SnHg2Be3Se6 (C2)

SnHg2Be3Se6 was derived from SnHg2Zn3Te6 (C2; itself made from HgTe by substitution) by replacing Te by Se, then replacing Zn by Be.

How was it computed?
Structure relaxed by r2SCAN in the program VASP. Also run on that structure: the hybrid HSE06 (VASP). Relaxed separately: PBEsol (VASP).

Computing times, on virtual CPUs of a shared Intel Xeon server
Method | k-points | One run
r2SCAN (VASP) | 6×6×5 | not given
r2SCAN (GPAW) | 6×6×5 | 9.8 min on 8 CPUs
PBEsol (VASP) | 6×6×5 | not given
HSE06 (VASP) | 6×6×6 | not given
One run is the wall time to compute the 12-atom cell from scratch, at fixed geometry with those k-points, plus any analysis of its bands, orbitals and charges, which differs between methods. HSE06 (VASP) takes its exact exchange from every second k-point along each axis.

An atom moved by 1.9 Å as the cell relaxed, so its bonds may not be those that it was built with. The cell's proportions changed by 46% as it relaxed. Spin-orbit coupling is left out of the properties listed below, though the crystal holds Hg.

Where are the atoms?
data_SnHg2Be3Se6
_symmetry_space_group_name_H-M 'C2'
_symmetry_Int_Tables_number 5
_cell_length_a 6.007
_cell_length_b 15.597
_cell_length_c 7.041
_cell_angle_alpha 90
_cell_angle_beta 102.79
_cell_angle_gamma 90
loop_
_atom_site_label
_atom_site_fract_x
_atom_site_fract_y
_atom_site_fract_z
Be1 0 0.5312 0.5
Be2 0 0.7895 0
Be3 0 0.0627 0.5
Sn1 0 0.8397 0.5
Se1 0.226 0.4739 0.3193
Se2 0.2786 0.7915 0.2161
Se3 0.2348 0.1272 0.3392
Hg1 0 0.1091 0
Hg2 0 0.3827 0

What does the calculation predict?
Property | Method and value
Band gap (eV) | r2SCAN gives 1.25, HSE06 gives 1.66, PBEsol gives 0.75
Formation energy (eV/atom) | r2SCAN gives −0.390, PBEsol gives −0.289
Volume per atom (Å³) | r2SCAN gives 26.81, PBEsol gives 25.37
Harmonic-mean electron mass (m_e) | r2SCAN gives 0.520, PBEsol gives 0.388

In r2SCAN the gap is nearly direct; the valence edge is mainly Se p and Sn s. The machine-learned potential PET-OMat-S has no result, as its cell changes shape by over a third as it relaxes.